Cubic KFe4Sb12 from first principles

The starting structure is Materials Project mp-1212045.

VASP relaxed the atoms and the lattice in PBE, with PBE PAW potentials (K_sv, Fe_pv, Sb), a 520 eV cutoff, Gaussian smearing of 0.1 eV and 4×4×4 k-points along the computed cell's own vectors. The spins are collinear and spin–orbit coupling is left out, so no moment has an orbital part. An atom's moment is the part within a sphere round it, so the atoms' moments needn't add up to the cell's. In a test, such moments on V to Ni lay typically 0.2 to 0.4 μB from measured ordered moments. In a test, a search of spin orders like the one below ended with antiparallel spins for three in four known antiferromagnets, and with parallel ones for seven in eight ferromagnets.

Computing times, on virtual CPUs of a shared server
Method | k-points | Work | Runs | Total CPU time
PBE (VASP) | 4×4×4 | 1 cell of 17 atoms, relaxed | 4 | 5.7 h
A total includes any relaxation, mostly from another method's geometry, and further runs for band edges, spin states, other properties or references, whose cells and meshes can differ.

The PBE formation energy is against the pure elements, each relaxed by the same method, and has no fitted corrections. In a test on known compounds, such values lay typically 0.05 eV per atom from measured enthalpies, and over 0.18 in one case of ten. It doesn't show whether the crystal is stable against other compounds.

The crystal is cubic (Im-3). Its 17-atom cell in fractional coordinates:
a, b, c = 7.994, 7.994, 7.994 Å; α, β, γ = 109.47°, 109.47°, 109.47°
K 0 0 0
Fe 0.5 0.5 0.5
Fe 0.5 0 0
Fe 0 0.5 0
Fe 0 0 0.5
Sb 0.8378 0.6636 0.5013
Sb 0.1622 0.3364 0.4987
Sb 0.1622 0.6636 0.8258
Sb 0.8378 0.3364 0.1742
Sb 0.6636 0.5013 0.8378
Sb 0.3364 0.4987 0.1622
Sb 0.6636 0.8258 0.1622
Sb 0.3364 0.1742 0.8378
Sb 0.5013 0.8378 0.6636
Sb 0.4987 0.1622 0.3364
Sb 0.1742 0.8378 0.3364
Sb 0.8258 0.1622 0.6636

Spin moments in μB, in the same order of atoms:
PBE: −0.01 0.83 0.83 0.83 0.83 −0.02 −0.02 −0.02 −0.02 −0.02 −0.02 −0.02 −0.02 −0.02 −0.02 −0.02 −0.02

Net spin moment of the 17-atom cell: PBE gives 2.96 μB
Formation energy: PBE gives −0.092 eV/atom
Volume: PBE gives 23.14 Å³ per atom

In PBE the state given has parallel spins, and no gap or one of under 0.1 eV. Its spins started with sizes of 3 μB on Fe. The crystal was first relaxed from a start with parallel spins, and two other patterns of signs were then tried at that geometry. The first state is the one given. The nearest other had antiparallel spins that cancel, and lay 25 meV per atom of Fe above it. An order that wasn't tried may lie lower. The relaxation kept the symmetry of the atoms and their starting spins. Any distortions of under 0.02 Å were then averaged out.